Relaxed structures: Ca3Al2Si2

In Ca3Al2Si2, one Al atom in 10 was replaced by Zn, Ge or In. All runs used one cell of 35 atoms, in which the atoms and the lattice relaxed.

Ca3Al2Si2 (C2/m), relaxed in r2SCAN:
{"group": "C2/m", "cell": {"a": 6.109, "b": 18.463, "c": 4.082, "beta": 131.91}, "sites": [["Al", "4h", 0, 0.4314, 0.5], ["Ca", "2c", 0, 0, 0.5], ["Ca", "4g", 0, 0.1863, 0], ["Si", "4g", 0, 0.3562, 0]]}

Ca3Al2Si2 (C2/m), relaxed in PBEsol:
{"group": "C2/m", "cell": {"a": 6.025, "b": 18.408, "c": 4.058, "beta": 132.32}, "sites": [["Al", "4g", 0, 0.4313, 0], ["Ca", "2a", 0, 0, 0], ["Ca", "4h", 0, 0.187, 0.5], ["Si", "4h", 0, 0.3555, 0.5]]}

Ca3Al2Si2 (C2/m), relaxed in HSE06:
{"group": "C2/m", "cell": {"a": 6.117, "b": 18.467, "c": 4.078, "beta": 131.8}, "sites": [["Al", "4g", 0, 0.4316, 0], ["Ca", "2a", 0, 0, 0], ["Ca", "4h", 0, 0.1863, 0.5], ["Si", "4h", 0, 0.3563, 0.5]]}

Zn substituting for Al in Ca3Al2Si2 (C2/m), 1 in 10, relaxed in r2SCAN:
35
Lattice="8.1792 -4.5231 0 4.0936 9.0536 0 -6.1364 -2.2652 9.2147" pbc="T T T"
Al 6.135 -2.261 1.208
Al 2.056 2.275 1.264
Al 6.137 2.27 1.261
Al 10.226 2.261 1.261
Al 6.128 6.78 1.264
Si 4.094 -2.256 2.632
Si -0.003 2.258 2.632
Si 8.182 2.266 2.642
Si 4.097 2.264 2.654
Si 4.087 6.791 2.654
Ca 6.137 -4.512 3.425
Ca 2.045 0.001 3.441
Ca 6.132 -0.01 3.425
Ca 2.038 4.526 3.452
Ca 6.146 4.53 3.452
Ca -0.002 -2.307 5.813
Ca 4.076 -2.276 5.775
Ca 0.015 2.277 5.775
Ca 4.093 2.309 5.813
Ca 0.002 6.789 5.778
Si 2.037 -4.53 6.6
Si -2.036 -0.001 6.571
Si 2.045 0.001 6.573
Si 6.127 0.002 6.571
Si 2.053 4.531 6.6
Al -4.079 -0.003 7.947
Al 0.004 0.014 7.949
Al 4.086 -0.012 7.949
Al -0.01 4.528 7.947
Zn -0.002 -4.526 7.966
Ca 2.033 -6.757 9.199
Ca -2.036 -2.296 9.199
Ca 2.043 -2.292 9.197
Ca -2.044 2.262 9.21
Ca 2.048 2.294 9.197

Zn substituting for Al in Ca3Al2Si2 (C2/m), 1 in 10, relaxed in PBEsol:
35
Lattice="8.1285 -4.4336 0 4.0668 8.8718 0 -6.0977 -2.2191 9.1915" pbc="T T T"
Al 6.097 -2.216 1.205
Al 2.044 2.226 1.262
Al 6.098 2.224 1.26
Al 10.162 2.215 1.26
Al 6.088 6.647 1.262
Si 4.069 -2.213 2.635
Si -0.005 2.214 2.635
Si 8.13 2.22 2.649
Si 4.07 2.219 2.662
Si 4.061 6.653 2.662
Ca 6.099 -4.423 3.43
Ca 2.032 0 3.446
Ca 6.094 -0.01 3.43
Ca 2.025 4.434 3.457
Ca 6.107 4.439 3.457
Ca 4.051 -2.23 5.747
Ca 0.014 2.231 5.747
Ca -0.002 -2.257 5.786
Ca 4.066 2.258 5.786
Ca 0.002 6.653 5.752
Si -2.023 0.001 6.539
Si 2.032 0 6.544
Si 6.088 0 6.539
Si 2.022 -4.439 6.577
Si 2.043 4.44 6.577
Zn -0.001 -4.435 7.943
Al -4.052 -0.002 7.924
Al 0.004 0.018 7.928
Al 4.061 -0.017 7.928
Al -0.012 4.436 7.924
Ca 2.02 -6.623 9.173
Ca -2.022 -2.248 9.173
Ca 2.028 -2.246 9.172
Ca -2.032 2.217 9.189
Ca 2.037 2.247 9.172

Zn substituting for Al in Ca3Al2Si2 (C2/m), 1 in 10, relaxed in HSE06:
35
Lattice="8.1774 -4.5375 0 4.0941 9.0849 0 -6.1357 -2.2737 9.2224" pbc="T T T"
Al 6.134 -2.268 1.221
Al 2.054 2.289 1.261
Al 6.136 2.281 1.258
Al 10.226 2.268 1.258
Al 6.13 6.797 1.261
Si 4.091 -2.261 2.637
Si -0.001 2.263 2.637
Si 4.097 2.271 2.65
Si 8.181 2.275 2.638
Si 4.087 6.816 2.65
Ca 6.134 -4.529 3.43
Ca 2.045 0.001 3.443
Ca 6.133 -0.007 3.43
Ca 2.036 4.541 3.453
Ca 6.147 4.546 3.453
Ca -0.002 -2.312 5.811
Ca 4.075 -2.282 5.782
Ca 0.015 2.284 5.782
Ca 4.092 2.314 5.811
Ca 0.003 6.812 5.782
Si 2.046 -4.546 6.596
Si -2.036 0 6.583
Si 2.045 0.001 6.581
Si 6.126 0.002 6.583
Si 2.044 4.548 6.596
Zn -0.002 -4.541 7.973
Al -4.078 -0.006 7.956
Al 0.005 0.009 7.958
Al 4.085 -0.007 7.958
Al -0.01 4.545 7.956
Ca 2.035 -6.783 9.214
Ca -2.039 -2.3 9.214
Ca 2.045 -2.294 9.209
Ca -2.044 2.27 9.215
Ca 2.044 2.296 9.209

Ge substituting for Al in Ca3Al2Si2 (C2/m), 1 in 10, relaxed in r2SCAN:
35
Lattice="8.1321 -4.5481 0 4.0661 9.0964 0 -6.0991 -2.2741 9.2026" pbc="T T T"
Ca 4.066 4.548 0.014
Al 6.099 -2.274 1.268
Al 6.101 2.243 1.264
Al 2.04 2.269 1.264
Al 10.163 2.305 1.264
Al 6.092 6.827 1.264
Si 4.065 -2.276 2.629
Si 0.001 2.276 2.629
Si 4.064 2.278 2.666
Si 8.132 2.274 2.666
Si 4.068 6.819 2.666
Ca 6.095 -4.552 3.429
Ca 2.033 0 3.431
Ca 6.103 0.004 3.429
Ca 6.085 4.537 3.423
Ca 2.047 4.559 3.423
Ca 0.002 -2.292 5.806
Ca 4.072 -2.266 5.767
Ca -0.006 2.266 5.767
Ca 4.065 2.292 5.806
Ca 0 6.822 5.776
Si -2.045 -0.006 6.541
Si 2.033 0 6.55
Si 6.111 0.006 6.541
Si 2.025 -4.545 6.553
Si 2.041 4.545 6.553
Al -4.07 0.002 7.947
Al -0.003 0.026 7.945
Al 4.069 -0.026 7.945
Al 0.004 4.547 7.947
Ge 0 -4.548 7.965
Ca -2.002 -2.29 9.175
Ca 2.009 -2.289 9.181
Ca 2.057 2.289 9.181
Ca 6.068 2.29 9.175

Ge substituting for Al in Ca3Al2Si2 (C2/m), 1 in 10, relaxed in PBEsol:
35
Lattice="8.0865 -4.4602 0 4.0442 8.9222 0 -6.0654 -2.231 9.1695" pbc="T T T"
Ca 4.044 4.461 0.019
Al 6.065 -2.23 1.261
Al 2.03 2.221 1.261
Al 6.067 2.204 1.262
Al 10.107 2.258 1.262
Al 6.057 6.701 1.261
Si 4.042 -2.233 2.633
Si 0.002 2.234 2.633
Si 4.043 2.233 2.669
Si 8.087 2.231 2.666
Si 4.045 6.69 2.669
Ca 6.061 -4.462 3.428
Ca 2.022 0 3.431
Ca 6.069 0.002 3.428
Ca 2.035 4.469 3.423
Ca 6.052 4.453 3.423
Ca 4.049 -2.224 5.732
Ca -0.006 2.224 5.732
Ca 0.001 6.691 5.746
Ca 0.002 -2.244 5.774
Ca 4.042 2.244 5.774
Si 2.013 -4.458 6.518
Si -2.03 -0.006 6.507
Si 2.022 0 6.517
Si 6.074 0.006 6.507
Si 2.03 4.459 6.518
Ge 0 -4.461 7.931
Al -4.047 0.008 7.915
Al -0.003 0.032 7.916
Al 4.046 -0.032 7.916
Al 0.004 4.452 7.915
Ca -1.996 -2.244 9.138
Ca 1.999 -2.246 9.15
Ca 2.044 2.247 9.15
Ca 6.039 2.244 9.138

Ge substituting for Al in Ca3Al2Si2 (C2/m), 1 in 10, relaxed in HSE06:
35
Lattice="8.1242 -4.561 0 4.0615 9.1208 0 -6.0929 -2.2799 9.2089" pbc="T T T"
Ca 4.062 4.56 0.014
Al 6.093 -2.281 1.267
Al 6.095 2.245 1.262
Al 2.038 2.276 1.263
Al 10.153 2.314 1.262
Al 6.085 6.844 1.263
Si 4.06 -2.282 2.628
Si 0.002 2.281 2.628
Si 4.06 2.283 2.667
Si 8.124 2.28 2.666
Si 4.064 6.837 2.667
Ca 6.088 -4.564 3.432
Ca 2.031 0 3.434
Ca 6.098 0.003 3.432
Ca 6.078 4.547 3.425
Ca 2.045 4.573 3.425
Ca 0.002 -2.296 5.807
Ca 4.069 -2.271 5.771
Ca -0.007 2.271 5.771
Ca 4.06 2.296 5.807
Ca 0 6.841 5.779
Si -2.044 -0.006 6.546
Si 6.106 0.005 6.546
Si 2.023 -4.557 6.559
Si 2.031 0 6.557
Si 2.039 4.557 6.559
Ge 0 -4.56 7.971
Al -4.066 0 7.955
Al -0.003 0.026 7.953
Al 4.065 -0.026 7.953
Al 0.004 4.561 7.955
Ca -1.997 -2.296 9.183
Ca 2.007 -2.294 9.188
Ca 2.055 2.294 9.188
Ca 6.059 2.296 9.183

In substituting for Al in Ca3Al2Si2 (C2/m), 1 in 10, relaxed in r2SCAN:
35
Lattice="8.1896 -4.5502 0 4.0969 9.1044 0 -6.1432 -2.2771 9.2683" pbc="T T T"
Ca 4.084 0.019 0.017
Ca 8.203 0.021 0.017
Ca 8.179 4.534 0.017
Ca 4.109 9.086 0.017
Al 2.037 2.271 1.263
Al 6.14 2.271 1.267
Al 10.241 2.284 1.267
Al 6.155 6.834 1.263
Al 6.142 -2.275 1.363
Si 4.083 -2.27 2.692
Si 0.012 2.27 2.692
Si 4.091 2.274 2.651
Si 8.191 2.277 2.651
Si 4.101 6.831 2.651
Ca 2.045 4.553 3.434
Ca 6.147 4.553 3.434
Ca 6.139 -4.57 3.474
Ca 2.048 0 3.458
Ca 6.146 0.02 3.474
Ca 0.006 -2.277 5.798
Ca 4.104 -2.266 5.821
Ca -0.008 2.266 5.821
Ca 4.089 2.277 5.798
Ca 0.001 6.828 5.802
Si 2.12 -4.55 6.515
Si 1.975 4.551 6.515
Si -2.039 -0.006 6.617
Si 2.048 0 6.613
Si 6.135 0.007 6.617
In -0.001 -4.552 8.037
Al -4.095 -0.006 7.987
Al 0.004 -0.014 7.998
Al 4.091 0.015 7.998
Al 0.001 4.557 7.987
Ca -2.047 2.276 9.266

In substituting for Al in Ca3Al2Si2 (C2/m), 1 in 10, relaxed in PBEsol:
35
Lattice="8.14 -4.4597 0 4.0721 8.9233 0 -6.1061 -2.2318 9.2382" pbc="T T T"
Ca 0.013 -0.017 0.019
Ca 4.057 0.018 0.019
Ca 8.157 0.02 0.018
Ca 8.126 4.444 0.018
Al 2.025 2.227 1.262
Al 6.103 2.223 1.265
Al 10.179 2.242 1.265
Al 6.118 6.697 1.262
Al 6.105 -2.229 1.356
Si 4.058 -2.224 2.696
Si 0.012 2.225 2.696
Si 4.066 2.228 2.654
Si 8.141 2.232 2.655
Si 4.077 6.696 2.654
Ca 2.034 4.463 3.434
Ca 6.109 4.461 3.434
Ca 6.1 -4.477 3.475
Ca 2.035 0 3.459
Ca 6.11 0.018 3.475
Ca 0.006 -2.229 5.764
Ca 4.08 -2.219 5.791
Ca -0.01 2.22 5.791
Ca 4.064 2.23 5.764
Ca 0.001 6.692 5.772
Si 2.102 -4.459 6.483
Si 1.968 4.46 6.483
Si -2.029 -0.008 6.584
Si 2.035 0 6.579
Si 6.1 0.009 6.584
In -0.001 -4.461 8.007
Al -4.073 -0.005 7.96
Al 0.004 -0.015 7.971
Al 4.067 0.016 7.971
Al 0.004 4.465 7.96
Ca -2.035 2.23 9.235

In substituting for Al in Ca3Al2Si2 (C2/m), 1 in 10, relaxed in HSE06:
35
Lattice="8.1826 -4.5642 0 4.0933 9.1321 0 -6.138 -2.2839 9.2717" pbc="T T T"
Ca 0.014 -0.02 0.019
Ca 4.078 0.021 0.019
Ca 8.198 0.023 0.018
Ca 8.17 4.545 0.018
Al 2.034 2.277 1.26
Al 6.135 2.277 1.265
Al 10.233 2.292 1.265
Al 6.151 6.856 1.26
Al 6.137 -2.282 1.362
Si 4.086 2.281 2.649
Si 8.184 2.284 2.649
Si 4.099 6.851 2.649
Si 4.08 -2.276 2.692
Si 0.012 2.277 2.692
Ca 2.043 4.566 3.435
Ca 6.142 4.566 3.435
Ca 6.133 -4.584 3.476
Ca 2.046 0 3.46
Ca 6.141 0.021 3.476
Ca 0.007 -2.282 5.796
Ca 4.1 -2.272 5.824
Ca -0.008 2.273 5.824
Ca 4.085 2.282 5.796
Ca 0.001 6.849 5.804
Si 2.118 -4.564 6.518
Si 1.973 4.565 6.518
Si -2.038 -0.006 6.623
Si 2.046 0 6.619
Si 6.13 0.007 6.623
In -0.001 -4.566 8.039
Al -4.093 -0.008 7.992
Al 0.004 -0.017 8.005
Al 4.088 0.018 8.005
Al 0.002 4.573 7.992
Ca -2.045 2.282 9.27
